Relaxed structures: YRhInGa4

In YRhInGa4, one Ga atom in 16 was replaced by Cu or Sn. All runs used one cell of 28 atoms, in which the atoms and the lattice relaxed.

YRhInGa4 (P4/mmm), relaxed in HSE06:
{"group": "P4/mmm", "cell": {"a": 4.387, "c": 6.877}, "sites": [["Ga", "4i", 0, 0.5, 0.3095], ["In", "1c", 0.5, 0.5, 0], ["Rh", "1b", 0, 0, 0.5], ["Y", "1a", 0, 0, 0]]}

Cu substituting for Ga in YRhInGa4 (P4/mmm), 1 in 16, relaxed in r2SCAN:
28
Lattice="0 8.8124 0 -8.748 0 0 4.374 4.4062 6.8264" pbc="T T T"
Y -4.374 0.01 0.009
Y -4.374 4.396 0.009
In -6.544 6.609 0.006
In -2.204 6.609 0.006
In -6.623 2.203 0.055
In -2.125 2.203 0.055
Cu 0 2.203 1.996
Ga -4.374 2.203 2.102
Ga -6.628 4.312 2.126
Ga -2.12 4.312 2.126
Ga -4.374 6.609 2.095
Ga 0 6.609 2.117
Ga -6.628 8.907 2.126
Ga -2.12 8.907 2.126
Rh -4.374 4.403 3.384
Rh -4.374 8.815 3.384
Rh 0 4.469 3.476
Rh 0 8.75 3.476
Ga 0 11.015 4.528
Ga -2.203 4.424 4.73
Ga 2.203 4.424 4.73
Ga -4.374 6.609 4.704
Ga -2.203 8.795 4.73
Ga 2.203 8.795 4.73
Ga -4.374 11.015 4.706
Ga 0 6.609 4.761
Y -4.374 8.853 6.81
Y -4.374 13.178 6.81

Cu substituting for Ga in YRhInGa4 (P4/mmm), 1 in 16, relaxed in PBEsol:
28
Lattice="0 8.7427 0 -8.6769 0 0 4.3384 4.3713 6.7911" pbc="T T T"
Y -4.338 0.01 0.01
Y -4.338 4.362 0.01
In -6.489 6.557 0.008
In -2.187 6.557 0.008
In -6.569 2.186 0.051
In -2.108 2.186 0.051
Cu 0 2.186 1.981
Ga -4.338 2.186 2.078
Ga -6.57 4.273 2.103
Ga -2.107 4.273 2.103
Ga -4.338 6.557 2.073
Ga 0 6.557 2.094
Ga -6.57 8.841 2.103
Ga -2.107 8.841 2.103
Rh -4.338 4.368 3.368
Rh -4.338 8.746 3.368
Rh 0 4.433 3.454
Rh 0 8.681 3.454
Ga 0 10.928 4.519
Ga -2.183 4.387 4.718
Ga 2.183 4.387 4.718
Ga -4.338 6.557 4.69
Ga 0 6.557 4.75
Ga -2.183 8.727 4.718
Ga 2.183 8.727 4.718
Ga -4.338 10.928 4.692
Y -4.338 8.782 6.776
Y -4.338 13.075 6.776

Cu substituting for Ga in YRhInGa4 (P4/mmm), 1 in 16, relaxed in HSE06:
28
Lattice="0 8.8062 0 -8.7391 0 0 4.3696 4.4031 6.8613" pbc="T T T"
Y -4.37 0.01 0.012
In -6.611 2.202 0.046
In -2.128 2.202 0.046
Y -4.37 4.393 0.012
In -6.537 6.605 0.004
In -2.202 6.605 0.004
Cu 0 2.202 2
Ga -4.37 2.202 2.115
Ga -6.625 4.313 2.141
Ga -2.114 4.313 2.141
Ga -4.37 6.605 2.108
Ga 0 6.605 2.133
Ga -6.625 8.896 2.141
Ga -2.114 8.896 2.141
Rh -4.37 4.401 3.401
Rh -4.37 8.808 3.401
Rh 0 4.471 3.503
Rh 0 8.738 3.503
Ga 0 11.008 4.546
Ga -4.37 6.605 4.727
Ga -4.37 11.008 4.725
Ga -2.201 4.42 4.753
Ga 2.201 4.42 4.753
Ga 0 6.605 4.789
Ga -2.201 8.789 4.753
Ga 2.201 8.789 4.753
Y -4.37 8.85 6.841
Y -4.37 13.166 6.841

Sn substituting for Ga in YRhInGa4 (P4/mmm), 1 in 16, relaxed in r2SCAN:
28
Lattice="0 8.8592 0 -8.809 0 0 4.4045 4.4296 6.8758" pbc="T T T"
Y -4.404 4.43 0.013
Y -4.404 8.858 0.013
Ga -4.404 2.215 2.124
Sn 0 2.215 2.094
Ga -6.597 4.497 2.129
Ga -2.212 4.497 2.129
Ga -4.404 6.644 2.136
Ga 0 6.644 2.133
Ga -6.597 8.792 2.129
Ga -2.212 8.792 2.129
Rh -4.404 4.428 3.436
Rh -4.404 8.86 3.436
Rh 0 4.465 3.478
Rh 0 8.824 3.478
Ga -4.404 6.644 4.749
Ga -4.404 11.074 4.729
Ga -2.21 4.424 4.752
Ga 2.21 4.424 4.752
Ga 0 6.644 4.762
Ga -2.21 8.864 4.752
Ga 2.21 8.864 4.752
Ga 0 11.074 4.841
In -2.176 6.644 6.821
In 2.176 6.644 6.821
Y -4.404 8.89 6.844
Y -4.404 13.258 6.844
In -2.2 11.074 6.868
In 2.2 11.074 6.868

Sn substituting for Ga in YRhInGa4 (P4/mmm), 1 in 16, relaxed in PBEsol:
28
Lattice="0 8.7914 0 -8.7431 0 0 4.3716 4.3957 6.8405" pbc="T T T"
Y -4.372 4.397 0.013
Y -4.372 8.79 0.013
Ga -4.372 2.198 2.103
Sn 0 2.198 2.074
Ga -6.548 4.462 2.107
Ga -2.195 4.462 2.107
Ga -4.372 6.594 2.114
Ga 0 6.594 2.111
Ga -6.548 8.725 2.107
Ga -2.195 8.725 2.107
Rh -4.372 4.395 3.419
Rh -4.372 8.792 3.419
Rh 0 4.429 3.46
Rh 0 8.758 3.46
Ga -2.194 4.389 4.738
Ga 2.194 4.389 4.738
Ga -4.372 6.594 4.734
Ga 0 6.594 4.748
Ga -2.194 8.798 4.738
Ga 2.194 8.798 4.738
Ga -4.372 10.989 4.716
Ga 0 10.989 4.821
In -2.159 6.594 6.789
In 2.159 6.594 6.789
Y -4.372 8.821 6.81
In -2.185 10.989 6.832
In 2.185 10.989 6.832
Y -4.372 13.158 6.81

Sn substituting for Ga in YRhInGa4 (P4/mmm), 1 in 16, relaxed in HSE06:
28
Lattice="0 8.8458 0 -8.801 0 0 4.4005 4.4229 6.8992" pbc="T T T"
Y -4.4 4.425 0.011
Y -4.4 8.844 0.011
Ga -4.4 2.211 2.134
Sn 0 2.211 2.102
Ga -6.588 4.487 2.137
Ga -2.213 4.487 2.137
Ga -4.4 6.634 2.145
Ga 0 6.634 2.14
Ga -6.588 8.782 2.137
Ga -2.213 8.782 2.137
Rh -4.4 4.422 3.45
Rh -4.4 8.846 3.45
Rh 0 4.454 3.485
Rh 0 8.815 3.485
Ga -4.4 11.057 4.747
Ga -2.208 4.418 4.767
Ga 2.208 4.418 4.767
Ga -4.4 6.634 4.766
Ga 0 6.634 4.771
Ga -2.208 8.851 4.767
Ga 2.208 8.851 4.767
Ga 0 11.057 4.85
In -2.173 6.634 6.85
In 2.173 6.634 6.85
Y -4.4 8.87 6.871
In -2.2 11.057 6.891
In 2.2 11.057 6.891
Y -4.4 13.245 6.871
